Relaxed structures: RuCuAl12

In RuCuAl12, one Al atom in 48 (next to 9 Al and 2 Ru) was replaced by Zn, Ga or Cd. All runs used one cell of 56 atoms, in which the atoms and the lattice relaxed.

Zn substituting for Al (next to 9 Al and 2 Ru) in RuCuAl12 (Amm2), 1 in 48, relaxed in r2SCAN (doubtful: the k-mesh, or the interpolation on it, may be too coarse):
56
Lattice="0 7.492 6.6459 0 -7.4737 6.6248 8.7429 0.0092 6.6353" pbc="T T T"
Cu 0.002 0 3.173
Al 2.195 -1.355 3.319
Al 2.18 1.373 3.321
Ru 4.371 0.027 3.595
Al 0.001 -1.357 5.309
Al 3.013 0.005 5.672
Al 5.73 0.005 5.672
Cu -0.001 -3.728 6.474
Cu 0.001 3.754 6.485
Al 2.187 -5.102 6.627
Al 2.177 -2.366 6.641
Al 2.171 2.38 6.643
Al 2.206 5.125 6.645
Ru 4.371 -3.741 6.867
Ru 4.371 3.718 6.854
Al 1.311 0.01 7.6
Al 7.432 0.01 7.6
Al 4.371 -1.324 7.947
Al 4.371 1.343 7.951
Al 0.008 -5.09 8.615
Al 0.026 5.12 8.624
Al 3.021 -3.74 8.97
Al 5.722 -3.74 8.97
Al 3.027 3.771 8.97
Al 5.716 3.771 8.97
Al 2.179 -1.359 9.928
Al 6.563 -1.359 9.928
Al 2.182 1.388 9.934
Al 6.561 1.388 9.934
Ru 4.371 0.014 10.179
Al 1.316 -3.722 10.909
Al 7.427 -3.722 10.909
Al 1.329 3.758 10.915
Al 7.414 3.758 10.915
Al 4.371 -5.062 11.263
Al 4.371 -2.397 11.259
Al 4.371 2.431 11.264
Al 4.371 5.099 11.289
Al 0.007 1.384 11.937
Al 8.736 1.384 11.937
Al 3.009 0.023 12.274
Al 5.734 0.023 12.274
Al 6.571 -5.093 13.268
Al 6.537 -2.349 13.269
Al 6.556 2.39 13.273
Al 6.565 5.126 13.287
Al 1.317 0.028 14.228
Al 7.425 0.028 14.228
Zn 4.371 -1.321 14.597
Al 4.371 1.288 14.574
Al 8.717 -2.354 15.248
Al 8.735 2.402 15.261
Cu 8.741 0.019 16.444
Al 6.548 -1.336 16.59
Al 6.563 1.391 16.592
Al 8.742 -1.338 18.58

Zn substituting for Al (next to 9 Al and 2 Ru) in RuCuAl12 (Amm2), 1 in 48, relaxed in PBEsol (doubtful: the k-mesh, or the interpolation on it, may be too coarse):
56
Lattice="0 7.4896 6.6942 0 -7.476 6.6783 8.7381 0.0068 6.6863" pbc="T T T"
Cu 0.003 0.002 3.201
Al 2.198 -1.355 3.327
Al 2.178 1.372 3.345
Ru 4.369 0.025 3.629
Al 3.005 0.001 5.71
Al 5.733 0.001 5.71
Cu 0.002 3.757 6.537
Al 2.187 -5.104 6.67
Al 2.175 -2.369 6.688
Al 2.17 2.38 6.684
Al 2.208 5.125 6.698
Ru 4.369 -3.744 6.928
Ru 4.369 3.712 6.914
Al 1.314 0.01 7.663
Al 7.424 0.01 7.663
Al 4.369 -1.328 8.019
Al 4.369 1.337 8.02
Al 0.009 -5.089 8.677
Al 0.026 5.114 8.685
Al 3.015 -3.747 9.035
Al 5.723 -3.747 9.035
Al 3.022 3.764 9.034
Al 5.716 3.764 9.034
Al 2.179 -1.362 9.996
Al 6.559 -1.362 9.996
Al 2.18 1.384 10.008
Al 6.558 1.384 10.008
Ru 4.369 0.009 10.264
Al 1.322 -3.722 11.001
Al 7.416 -3.722 11.001
Al 1.332 3.758 11.002
Al 7.406 3.758 11.002
Al 4.369 -5.065 11.362
Al 4.369 -2.401 11.361
Al 4.369 2.426 11.36
Al 4.369 5.094 11.384
Al 0.001 -1.348 12.029
Al 8.737 -1.348 12.029
Al 0.007 1.378 12.024
Al 8.731 1.378 12.024
Al 3.005 0.014 12.365
Al 5.733 0.014 12.365
Cu 8.736 -3.719 13.215
Al 6.568 -5.096 13.363
Al 6.53 -2.351 13.376
Al 6.551 2.385 13.364
Al 6.563 5.12 13.383
Al 1.322 0.026 14.343
Al 7.416 0.026 14.343
Zn 4.369 -1.336 14.731
Al 4.369 1.272 14.692
Al 8.712 -2.362 15.363
Al 8.729 2.401 15.371
Cu 8.735 0.015 16.574
Al 6.54 -1.341 16.699
Al 6.56 1.386 16.717

Ga substituting for Al (next to 9 Al and 2 Ru) in RuCuAl12 (Amm2), 1 in 48, relaxed in r2SCAN (doubtful: the k-mesh, or the interpolation on it, may be too coarse):
56
Lattice="0 7.5374 6.5106 0 -7.5521 6.5273 8.8356 -0.0073 6.519" pbc="T T T"
Al 2.213 1.375 3.241
Al 2.211 -1.386 3.264
Ru 4.418 -0.007 3.49
Al -0.001 -1.392 5.206
Al 0 1.381 5.211
Al 3.078 -0.007 5.58
Al 5.757 -0.007 5.58
Cu 0.001 -3.777 6.364
Al 2.215 -5.162 6.531
Al 2.211 -2.4 6.523
Al 2.212 2.386 6.518
Al 2.218 5.149 6.522
Ru 4.418 -3.777 6.749
Ru 4.418 3.754 6.735
Al 1.332 -0.007 7.455
Al 7.504 -0.007 7.455
Al 4.418 -1.358 7.806
Al 4.418 1.338 7.806
Al 0.007 2.382 8.464
Al 0.005 5.15 8.465
Al 3.08 -3.783 8.847
Al 5.755 -3.783 8.847
Al 3.082 3.756 8.841
Al 5.753 3.756 8.841
Cu 0.002 -0.006 9.622
Cu 8.833 -0.006 9.622
Al 2.213 -1.394 9.776
Al 6.623 -1.394 9.776
Al 2.215 1.369 9.777
Al 6.62 1.369 9.777
Ru 4.418 -0.016 10.009
Al 1.323 -3.786 10.717
Al 7.512 -3.786 10.717
Al 1.321 3.76 10.707
Al 7.515 3.76 10.707
Al 4.418 -5.145 11.069
Al 4.418 -2.45 11.051
Al 4.418 2.406 11.067
Al 4.418 5.107 11.064
Al 0.001 -1.4 11.725
Al 0 1.374 11.73
Al 3.069 -0.011 12.097
Al 5.766 -0.011 12.097
Cu 8.835 3.76 12.875
Al 6.624 -5.166 13.046
Al 6.618 -2.403 13.049
Al 6.62 2.375 13.041
Al 6.624 5.138 13.033
Al 1.301 -0.009 13.961
Al 7.535 -0.009 13.961
Ga 4.418 -1.337 14.293
Al 4.418 1.332 14.325
Al 8.828 -5.17 14.991
Al 8.831 -2.403 14.992
Al 6.624 -1.401 16.302
Al 6.623 1.36 16.279

Ga substituting for Al (next to 9 Al and 2 Ru) in RuCuAl12 (Amm2), 1 in 48, relaxed in PBEsol (doubtful: the k-mesh, or the interpolation on it, may be too coarse):
56
Lattice="0 7.5367 6.5613 0 -7.5522 6.5791 8.8265 -0.0078 6.5702" pbc="T T T"
Al 2.209 -1.383 3.283
Al 2.21 1.373 3.265
Ru 4.413 -0.006 3.526
Al 3.068 -0.008 5.62
Al 5.759 -0.008 5.62
Cu 0.001 -3.778 6.416
Al 2.214 -5.159 6.574
Al 2.207 -2.402 6.568
Al 2.208 2.387 6.564
Al 2.216 5.146 6.57
Ru 4.413 -3.776 6.809
Ru 4.413 3.752 6.796
Al 1.329 -0.006 7.518
Al 7.497 -0.006 7.518
Al 4.413 -1.356 7.875
Al 4.413 1.335 7.875
Al 0.004 2.389 8.528
Al 0.006 5.143 8.527
Al 3.07 -3.785 8.911
Al 5.756 -3.785 8.911
Al 3.073 3.757 8.905
Al 5.753 3.757 8.905
Cu 0.001 -0.007 9.702
Cu 8.826 -0.007 9.702
Al 2.21 -1.392 9.844
Al 6.617 -1.392 9.844
Al 2.212 1.366 9.846
Al 6.615 1.366 9.846
Ru 4.413 -0.018 10.094
Al 1.327 -3.785 10.807
Al 7.499 -3.785 10.807
Al 1.322 3.759 10.795
Al 7.504 3.759 10.795
Al 4.413 -5.142 11.165
Al 4.413 -2.45 11.15
Al 4.413 2.407 11.16
Al 4.413 5.104 11.156
Al 0.003 -1.393 11.816
Al 8.823 -1.393 11.816
Al 0.001 1.366 11.82
Al 8.826 1.366 11.82
Al 3.06 -0.014 12.186
Al 5.766 -0.014 12.186
Cu 8.826 3.759 12.978
Al 6.619 -5.165 13.143
Al 6.611 -2.406 13.149
Al 6.613 2.377 13.135
Al 6.619 5.135 13.13
Al 1.311 -0.009 14.08
Al 7.516 -0.009 14.08
Ga 4.413 -1.341 14.421
Al 4.413 1.324 14.443
Al 8.823 -5.164 15.107
Al 8.821 -2.409 15.106
Al 6.618 -1.399 16.423
Al 6.616 1.358 16.406

Cd substituting for Al (next to 9 Al and 2 Ru) in RuCuAl12 (Amm2), 1 in 48, relaxed in r2SCAN (doubtful: the k-mesh, or the interpolation on it, may be too coarse):
56
Lattice="0 7.544 6.7354 0 -7.4601 6.6384 8.7311 0.0419 6.6869" pbc="T T T"
Cu 0.012 0.007 3.199
Al 2.184 -1.336 3.442
Al 2.164 1.397 3.409
Ru 4.366 0.056 3.709
Al 0.033 -1.335 5.349
Al 3.015 0.028 5.772
Al 5.716 0.028 5.772
Cu 0.017 -3.723 6.495
Al 2.187 5.134 6.579
Al 2.195 -5.087 6.717
Al 2.167 -2.343 6.735
Al 2.148 2.404 6.672
Ru 4.366 -3.719 6.934
Ru 4.366 3.738 6.885
Al 1.25 0.033 7.643
Al 7.481 0.033 7.643
Al 4.366 -1.287 8.033
Al 4.366 1.397 8.007
Al 0.021 -5.077 8.641
Al 0.109 5.156 8.706
Al 2.991 3.851 8.995
Al 5.74 3.851 8.995
Al 3.016 -3.688 9.061
Al 5.715 -3.688 9.061
Al 2.185 1.438 9.931
Al 6.546 1.438 9.931
Al 2.156 -1.32 9.979
Al 6.575 -1.32 9.979
Ru 4.366 0.097 10.242
Al 1.218 -3.69 10.926
Al 7.513 -3.69 10.926
Al 1.427 3.786 11.057
Al 7.304 3.786 11.057
Al 4.366 -5.013 11.328
Al 4.366 -2.329 11.309
Al 4.366 2.512 11.353
Al 4.366 5.17 11.451
Al 0.079 1.436 12.027
Al 8.652 1.436 12.027
Al 2.95 0.126 12.294
Al 5.781 0.126 12.294
Al 6.544 -2.326 13.217
Cu 8.714 3.821 13.231
Al 6.583 -5.056 13.311
Al 6.537 2.457 13.452
Al 6.565 5.2 13.47
Al 1.378 0.058 14.362
Al 7.353 0.058 14.362
Cd 4.366 -1.158 14.637
Al 4.366 1.5 14.85
Al 8.622 -2.304 15.345
Al 8.71 2.467 15.376
Cu 8.719 0.091 16.572
Al 6.547 -1.252 16.816
Al 6.568 1.481 16.782
Al 8.698 -1.251 18.723

Cd substituting for Al (next to 9 Al and 2 Ru) in RuCuAl12 (Amm2), 1 in 48, relaxed in PBEsol (doubtful: the k-mesh, or the interpolation on it, may be too coarse):
56
Lattice="0 7.5487 6.7817 0 -7.4575 6.676 8.7304 0.0456 6.7288" pbc="T T T"
Cu 0.015 0.009 3.222
Al 2.193 -1.334 3.45
Al 2.163 1.399 3.444
Ru 4.365 0.058 3.741
Al 0.038 -1.332 5.375
Al 3.012 0.027 5.811
Al 5.718 0.027 5.811
Cu 0.018 -3.721 6.536
Al 2.189 5.142 6.62
Al 2.2 -5.087 6.745
Al 2.148 2.411 6.704
Al 2.165 -2.343 6.782
Ru 4.365 3.745 6.935
Ru 4.365 -3.719 6.99
Al 1.241 0.041 7.691
Al 7.489 0.041 7.691
Al 4.365 -1.28 8.087
Al 4.365 1.405 8.064
Al 0.033 -5.072 8.686
Al 0.117 5.158 8.758
Al 2.99 3.86 9.047
Al 5.741 3.86 9.047
Al 3.013 -3.687 9.118
Al 5.717 -3.687 9.118
Al 2.156 -1.31 10.025
Al 6.575 -1.31 10.025
Al 2.184 1.445 9.983
Al 6.546 1.445 9.983
Ru 4.365 0.102 10.307
Al 1.217 -3.679 10.996
Al 7.514 -3.679 10.996
Al 1.437 3.794 11.133
Al 7.293 3.794 11.133
Al 4.365 -5.007 11.41
Al 4.365 -2.321 11.386
Al 4.365 2.515 11.438
Al 4.365 5.176 11.544
Al 0.083 1.439 12.096
Al 8.648 1.44 12.096
Al 2.951 0.127 12.366
Al 5.78 0.127 12.366
Al 6.541 -2.316 13.296
Cu 8.712 3.828 13.318
Al 6.583 -5.047 13.38
Al 6.531 2.461 13.527
Al 6.566 5.206 13.564
Al 1.396 0.067 14.463
Al 7.334 0.067 14.463
Cd 4.365 -1.15 14.738
Al 4.365 1.499 14.955
Al 8.614 -2.3 15.434
Al 8.697 2.477 15.467
Cu 8.716 0.1 16.68
Al 6.537 -1.243 16.908
Al 6.568 1.49 16.901
Al 8.693 -1.241 18.833
